Relaxed structures: SnGe2Si5

One point defect at a time was put into SnGe2Si5: Sn vacancy; Si interstitial. The perfect cell has 32 atoms. Its lattice was held, and the atoms relaxed.

A neutral Sn vacancy in SnGe2Si5 (R3m), 32-atom cell, spin-polarized, relaxed in PBE (VASP):
{"group": "R3m", "cell": {"a": 8.035, "c": 39.46}, "sites": [["Ge", "3a", 0, 0, 0.1905], ["Ge", "3a", 0, 0, 0.8731], ["Ge", "9b", 0.0082, 0.5041, 0.1859], ["Ge", "9b", 0.1688, 0.3376, 0.2114], ["Si", "3a", 0, 0, 0.1296], ["Si", "3a", 0, 0, 0.3707], ["Si", "3a", 0, 0, 0.6253], ["Si", "3a", 0, 0, 0.6856], ["Si", "3a", 0, 0, 0.9375], ["Si", "9b", 0.0003, 0.5002, 0.6248], ["Si", "9b", 0.0007, 0.5003, 0.3715], ["Si", "9b", 0.0994, 0.5497, 0.1249], ["Si", "9b", 0.1669, 0.3338, 0.2732], ["Si", "9b", 0.167, 0.3339, 0.0196], ["Sn", "9b", 0.0173, 0.5086, 0.439]]}

A neutral Si interstitial in SnGe2Si5 (R3m), 32-atom cell, relaxed in PBE (VASP):
{"group": "R3m", "cell": {"a": 8.035, "c": 39.46}, "sites": [["Ge", "3a", 0, 0, 0.3785], ["Ge", "3a", 0, 0, 0.689], ["Ge", "9b", 0.0011, 0.5005, 0.691], ["Ge", "9b", 0.0031, 0.5015, 0.3787], ["Si", "3a", 0, 0, 0.1228], ["Si", "3a", 0, 0, 0.182], ["Si", "3a", 0, 0, 0.4401], ["Si", "3a", 0, 0, 0.5549], ["Si", "3a", 0, 0, 0.6267], ["Si", "3a", 0, 0, 0.8696], ["Si", "9b", 0.0011, 0.5005, 0.1249], ["Si", "9b", 0.0011, 0.5005, 0.4403], ["Si", "9b", 0.0047, 0.5024, 0.6299], ["Si", "9b", 0.0108, 0.5054, 0.8686], ["Si", "9b", 0.1676, 0.3351, 0.5183], ["Sn", "3a", 0, 0, 0.9358], ["Sn", "9b", 0.0107, 0.5053, 0.9363]]}
